Relaxed structures: PI3

In PI3, a fraction x of the P atoms was replaced by As. Every composition used one cell of 8 atoms with 2 of these sites, and the atoms and the lattice relaxed.

PI3 (R-3), relaxed in PBE+D3(BJ) (GPAW) (doubtful):
{"group": "R-3", "cell": {"a": 6.99, "c": 20.166}, "sites": [["I", "18f", 0.0049, 0.3236, 0.7497], ["P", "6c", 0, 0, 0.1881]]}

PI3 (R-3), relaxed in LDA (VASP):
{"group": "R-3", "cell": {"a": 6.829, "c": 19.232}, "sites": [["I", "18f", 0.0046, 0.6576, 0.4166], ["P", "6c", 0, 0, 0.173]]}

AsPI6 (R3), relaxed in LDA (VASP):
{"group": "R3", "cell": {"a": 6.906, "c": 19.313}, "sites": [["As", "3a", 0, 0, 0.8311], ["I", "9b", 0.0139, 0.6678, 0.9174], ["I", "9b", 0.0141, 0.3395, 0.749], ["P", "3a", 0, 0, 0.1696]]}

AsPI6 (R3), relaxed in r2SCAN+D3(BJ) (GPAW):
{"group": "R3", "cell": {"a": 7.178, "c": 21.251}, "sites": [["As", "3a", 0, 0, 0.1947], ["I", "9b", 0.0003, 0.6879, 0.7489], ["I", "9b", 0.0121, 0.3415, 0.9185], ["P", "3a", 0, 0, 0.8031]]}

AsI3 (R-3), relaxed in LDA (VASP):
{"group": "R-3", "cell": {"a": 6.981, "c": 19.459}, "sites": [["As", "6c", 0, 0, 0.1681], ["I", "18f", 0.0027, 0.6605, 0.4149]]}

AsI3 (R-3), relaxed in r2SCAN+D3(BJ) (GPAW):
{"group": "R-3", "cell": {"a": 7.185, "c": 20.549}, "sites": [["As", "6c", 0, 0, 0.1826], ["I", "18f", 0.0062, 0.6818, 0.7499]]}
